Relaxed structures: Cd2MgS3

In Cd2MgS3, one S atom in 12 (next to 1 Cd and 3 Mg) was replaced by P, Cl or As. All runs used one cell of 24 atoms, in which the atoms and the lattice relaxed.

P substituting for S (next to 1 Cd and 3 Mg) in Cd2MgS3 (P3m1), 1 in 12, spin-polarized, relaxed in PBEsol (VASP):
{"group": "P3m1", "cell": {"a": 8.169, "c": 10.05}, "sites": [["Cd", "1a", 0, 0, 0.0107], ["Cd", "1c", "2/3", "1/3", 0.6711], ["Cd", "3d", 0.0032, 0.5016, 0.0034], ["Cd", "3d", 0.1668, 0.3336, 0.6622], ["Mg", "1b", "1/3", "2/3", 0.3308], ["Mg", "3d", 0.3405, 0.1702, 0.3343], ["P", "1a", 0, 0, 0.256], ["S", "1b", "1/3", "2/3", 0.5736], ["S", "1c", "2/3", "1/3", 0.9206], ["S", "3d", 0.0014, 0.5007, 0.2555], ["S", "3d", 0.1663, 0.3326, 0.9129], ["S", "3d", 0.3365, 0.1682, 0.5775]]}

Cl substituting for S (next to 1 Cd and 3 Mg) in Cd2MgS3 (P3m1), 1 in 12, relaxed in PBEsol (VASP):
{"group": "P3m1", "cell": {"a": 8.251, "c": 10.05}, "sites": [["Cd", "1a", 0, 0, 0.9654], ["Cd", "1c", "2/3", "1/3", 0.6627], ["Cd", "3d", 0.1687, 0.3373, 0.6639], ["Cd", "3d", 0.5023, 0.0047, 0.0038], ["Cl", "1a", 0, 0, 0.2659], ["Mg", "1b", "1/3", "2/3", 0.3325], ["Mg", "3d", 0.3505, 0.1752, 0.3389], ["S", "1b", "1/3", "2/3", 0.5743], ["S", "1c", "2/3", "1/3", 0.9152], ["S", "3d", 0.0007, 0.5003, 0.2587], ["S", "3d", 0.1701, 0.3403, 0.9175], ["S", "3d", 0.3313, 0.1657, 0.5785]]}

As substituting for S (next to 1 Cd and 3 Mg) in Cd2MgS3 (P3m1), 1 in 12, spin-polarized, relaxed in PBEsol (VASP):
{"group": "P3m1", "cell": {"a": 8.191, "c": 10.079}, "sites": [["As", "1a", 0, 0, 0.2551], ["Cd", "1a", 0, 0, 0.0017], ["Cd", "1c", "2/3", "1/3", 0.6741], ["Cd", "3d", 0.0032, 0.5016, 0.0031], ["Cd", "3d", 0.1673, 0.3347, 0.6614], ["Mg", "1b", "1/3", "2/3", 0.3306], ["Mg", "3d", 0.3481, 0.1741, 0.3373], ["S", "1b", "1/3", "2/3", 0.5722], ["S", "1c", "2/3", "1/3", 0.9227], ["S", "3d", 0.0018, 0.5009, 0.2553], ["S", "3d", 0.1675, 0.335, 0.9115], ["S", "3d", 0.3375, 0.1688, 0.5793]]}
